Relaxed structures: Li4SSe

Films of Li4SSe with (11-20) faces were cut to different thicknesses. Each has the bulk's composition, and bare surfaces. Indices refer to the conventional cell of the ordered crystal (R-3m). On the cubic axes of the simpler crystal in which S and Se aren't told apart, (11-20) is of the type {110}. The in-plane lattice was held at the bulk's, and all atoms relaxed.

The (11-20) surface of Li4SSe (R-3m), 4.2 Å film, relaxed in PBE (GPAW):
12
Lattice="7.1919 0 0 -2.4011 6.7852 0 0 0 15.0778" pbc="T T F"
Se -1.201 3.393 6.448
Li 3.655 2.387 6.556
Li 1.135 4.398 6.556
Li 5.813 0.877 6.721
Li -1.022 5.909 6.721
S 3.596 0 6.764
S 2.395 3.393 8.314
Li 0.178 2.516 8.357
Li 4.612 4.269 8.357
Li 2.336 1.005 8.522
Li 2.455 5.78 8.522
Se 0 0 8.629

The (11-20) surface of Li4SSe (R-3m), 6.2 Å film, relaxed in PBE (GPAW):
18
Lattice="7.1919 0 0 -2.4011 6.7852 0 0 0 17.1555" pbc="T T F"
Se -1.201 3.393 6.427
S 3.596 0 6.589
Li 5.807 0.893 6.596
Li -1.016 5.893 6.596
Li 3.67 2.406 6.683
Li 1.121 4.379 6.683
Se 0 0 8.578
Li 2.457 0.829 8.578
Li -0.003 2.583 8.578
S 2.395 3.393 8.578
Li 4.794 4.202 8.578
Li 2.334 5.956 8.578
Li 3.67 2.406 10.472
Li 1.121 4.379 10.472
S 3.596 0 10.567
Li 5.807 0.893 10.56
Li -1.016 5.893 10.56
Se -1.201 3.393 10.728

The (11-20) surface of Li4SSe (R-3m), 8.3 Å film, relaxed in PBE (GPAW):
24
Lattice="7.1919 0 0 -2.4011 6.7852 0 0 0 19.2333" pbc="T T F"
Se -1.201 3.393 6.422
Li 5.805 0.886 6.603
Li -1.014 5.899 6.603
S 3.596 0 6.668
Li 3.662 2.398 6.67
Li 1.129 4.387 6.67
Se 0 0 8.536
Li 0.029 2.568 8.527
S 2.395 3.393 8.512
Li 4.761 4.217 8.527
Li 2.446 0.848 8.631
Li 2.345 5.937 8.631
Li 3.546 2.545 10.603
Li 1.245 4.241 10.603
S 3.596 0 10.722
Li 5.962 0.824 10.706
Se -1.201 3.393 10.697
Li -1.171 5.961 10.706
Li 2.329 0.994 12.563
Li 0.187 2.507 12.63
S 2.395 3.393 12.565
Li 4.604 4.278 12.63
Li 2.461 5.791 12.563
Se 0 0 12.811

The (11-20) surface of Li4SSe (R-3m), 10.4 Å film, relaxed in PBE (GPAW):
30
Lattice="7.1919 0 0 -2.4011 6.7852 0 0 0 21.311" pbc="T T F"
Se -1.201 3.393 6.41
S 3.596 0 6.645
Li 5.804 0.887 6.588
Li -1.013 5.899 6.588
Li 3.665 2.4 6.685
Li 1.126 4.385 6.685
Se 0 0 8.528
Li 0.026 2.574 8.525
Li 4.764 4.211 8.525
Li 2.453 0.85 8.616
S 2.395 3.393 8.558
Li 2.338 5.935 8.616
S 3.596 0 10.656
Li 5.936 0.838 10.656
Li 3.549 2.534 10.656
Se -1.201 3.393 10.656
Li 1.241 4.251 10.656
Li -1.145 5.948 10.656
Li 2.453 0.85 12.695
Li 2.338 5.935 12.695
Se 0 0 12.783
Li 0.026 2.574 12.786
S 2.395 3.393 12.753
Li 4.764 4.211 12.786
Li 3.665 2.4 14.626
Li 1.126 4.385 14.626
S 3.596 0 14.666
Li 5.804 0.887 14.723
Li -1.013 5.899 14.723
Se -1.201 3.393 14.901
